Relaxed structures: MgCd2S2Se

Biaxial strain was applied to MgCd2S2Se in the (001) plane. Positive strain is tensile. Indices refer to the conventional cell of the ordered crystal (I-4m2). The atoms and the rest of the lattice relaxed, so that the only stress is the imposed one.

MgCd2S2Se (I-4m2), relaxed in r2SCAN (VASP):
{"group": "I-4m2", "cell": {"a": 4.177, "c": 17.546}, "sites": [["Cd", "4e", 0, 0, 0.3418], ["Mg", "2a", 0, 0, 0], ["S", "4f", 0, 0.5, 0.5742], ["Se", "2c", 0, 0.5, 0.25]]}

MgCd2S2Se (I-4m2), relaxed in LDA (Quantum ESPRESSO):
{"group": "I-4m2", "cell": {"a": 4.116, "c": 17.176}, "sites": [["Cd", "4e", 0, 0, 0.3415], ["Mg", "2a", 0, 0, 0], ["S", "4f", 0, 0.5, 0.5754], ["Se", "2c", 0, 0.5, 0.25]]}

MgCd2S2Se (I-4m2), +0.8% biaxial strain in the (001) plane, relaxed in r2SCAN (VASP):
{"group": "I-4m2", "cell": {"a": 4.211, "c": 17.33}, "sites": [["Cd", "4e", 0, 0, 0.3421], ["Mg", "2a", 0, 0, 0], ["S", "4f", 0, 0.5, 0.5739], ["Se", "2c", 0, 0.5, 0.25]]}

MgCd2S2Se (I-4m2), +0.8% biaxial strain in the (001) plane, relaxed in PBEsol (VASP):
{"group": "I-4m2", "cell": {"a": 4.192, "c": 17.172}, "sites": [["Cd", "4e", 0, 0, 0.3418], ["Mg", "2a", 0, 0, 0], ["S", "4f", 0, 0.5, 0.5749], ["Se", "2c", 0, 0.5, 0.25]]}

MgCd2S2Se (I-4m2), +1.6% biaxial strain in the (001) plane, relaxed in r2SCAN (VASP):
{"group": "I-4m2", "cell": {"a": 4.244, "c": 17.107}, "sites": [["Cd", "4e", 0, 0, 0.3423], ["Mg", "2a", 0, 0, 0], ["S", "4f", 0, 0.5, 0.5737], ["Se", "2c", 0, 0.5, 0.25]]}

MgCd2S2Se (I-4m2), +1.6% biaxial strain in the (001) plane, relaxed in PBEsol (VASP):
{"group": "I-4m2", "cell": {"a": 4.226, "c": 16.947}, "sites": [["Cd", "4e", 0, 0, 0.342], ["Mg", "2a", 0, 0, 0], ["S", "4f", 0, 0.5, 0.5747], ["Se", "2c", 0, 0.5, 0.25]]}

MgCd2S2Se (I-4m2), +2.4% biaxial strain in the (001) plane, relaxed in r2SCAN (VASP):
{"group": "I-4m2", "cell": {"a": 4.278, "c": 16.878}, "sites": [["Cd", "4e", 0, 0, 0.3426], ["Mg", "2a", 0, 0, 0], ["S", "4f", 0, 0.5, 0.5734], ["Se", "2c", 0, 0.5, 0.25]]}

MgCd2S2Se (I-4m2), +2.4% biaxial strain in the (001) plane, relaxed in PBEsol (VASP):
{"group": "I-4m2", "cell": {"a": 4.259, "c": 16.716}, "sites": [["Cd", "4e", 0, 0, 0.3423], ["Mg", "2a", 0, 0, 0], ["S", "4f", 0, 0.5, 0.5744], ["Se", "2c", 0, 0.5, 0.25]]}

MgCd2S2Se (I-4m2), +2.4% biaxial strain in the (001) plane, relaxed in LDA (Quantum ESPRESSO):
{"group": "I-4m2", "cell": {"a": 4.215, "c": 16.5}, "sites": [["Cd", "4e", 0, 0, 0.3422], ["Mg", "2a", 0, 0, 0], ["S", "4f", 0, 0.5, 0.5745], ["Se", "2c", 0, 0.5, 0.25]]}

MgCd2S2Se (I-4m2), +2.4% biaxial strain in the (001) plane, other dimensions held, relaxed in r2SCAN (VASP):
{"group": "I-4m2", "cell": {"a": 4.278, "c": 17.547}, "sites": [["Cd", "4e", 0, 0, 0.3418], ["Mg", "2a", 0, 0, 0], ["S", "4f", 0, 0.5, 0.5743], ["Se", "2c", 0, 0.5, 0.25]]}

MgCd2S2Se (I-4m2), +2.4% biaxial strain in the (001) plane, other dimensions held, relaxed in PBEsol (VASP):
{"group": "I-4m2", "cell": {"a": 4.259, "c": 17.391}, "sites": [["Cd", "4e", 0, 0, 0.3414], ["Mg", "2a", 0, 0, 0], ["S", "4f", 0, 0.5, 0.5754], ["Se", "2c", 0, 0.5, 0.25]]}
